Relaxed structures: Hf2Cu

One point defect at a time was put into strained Hf2Cu: Hf-on-Cu antisite; H interstitial. The perfect cell has 27 atoms. Its lattice was held, and the atoms relaxed.

A neutral Hf-on-Cu antisite in Hf2Cu (I4/mmm), under -0.8% of biaxial strain in the (001) plane, 27-atom cell, relaxed in PBEsol:
{"group": "I4/mmm", "cell": {"a": 9.327, "c": 11.133}, "sites": [["Cu", "8h", 0.161, 0.161, 0.5], ["Cu", "8i", 0, 0.3345, 0], ["Hf", "2a", 0, 0, 0], ["Hf", "4e", 0, 0, 0.338], ["Hf", "16m", 0.1698, 0.1698, 0.1569], ["Hf", "16n", 0, 0.3341, 0.3446]]}

A neutral Hf-on-Cu antisite in Hf2Cu (I4/mmm), under -0.8% of biaxial strain in the (001) plane, 27-atom cell, relaxed in r2SCAN:
{"group": "I4/mmm", "cell": {"a": 9.327, "c": 11.337}, "sites": [["Cu", "8h", 0.1639, 0.1639, 0.5], ["Cu", "8i", 0, 0.3324, 0], ["Hf", "2a", 0, 0, 0], ["Hf", "4e", 0, 0, 0.3409], ["Hf", "16m", 0.1688, 0.1688, 0.1592], ["Hf", "16n", 0, 0.3346, 0.3453]]}

A neutral H interstitial in Hf2Cu (I4/mmm), under -0.8% of biaxial strain in the (001) plane, 27-atom cell, relaxed in PBEsol:
{"group": "I4mm", "cell": {"a": 9.327, "c": 11.133}, "sites": [["Cu", "2a", 0, 0, 0.0111], ["Cu", "8c", 0.1669, 0.1669, 0.4986], ["Cu", "8d", 0, 0.3315, 0.9996], ["H", "2a", 0, 0, 0.8373], ["Hf", "2a", 0, 0, 0.3426], ["Hf", "2a", 0, 0, 0.6513], ["Hf", "8c", 0.1675, 0.1675, 0.8437], ["Hf", "8c", 0.1677, 0.1677, 0.1557], ["Hf", "8d", 0, 0.3334, 0.3442], ["Hf", "8d", 0, 0.3343, 0.6547]]}

A neutral H interstitial in Hf2Cu (I4/mmm), under -0.8% of biaxial strain in the (001) plane, 27-atom cell, relaxed in r2SCAN:
{"group": "I4mm", "cell": {"a": 9.327, "c": 11.337}, "sites": [["Cu", "2a", 0, 0, 0.0104], ["Cu", "8c", 0.1665, 0.1665, 0.4989], ["Cu", "8d", 0, 0.3314, 0.9996], ["H", "2a", 0, 0, 0.8363], ["Hf", "2a", 0, 0, 0.3425], ["Hf", "2a", 0, 0, 0.6524], ["Hf", "8c", 0.1676, 0.1676, 0.1556], ["Hf", "8c", 0.1678, 0.1678, 0.8436], ["Hf", "8d", 0, 0.3333, 0.344], ["Hf", "8d", 0, 0.3343, 0.6548]]}
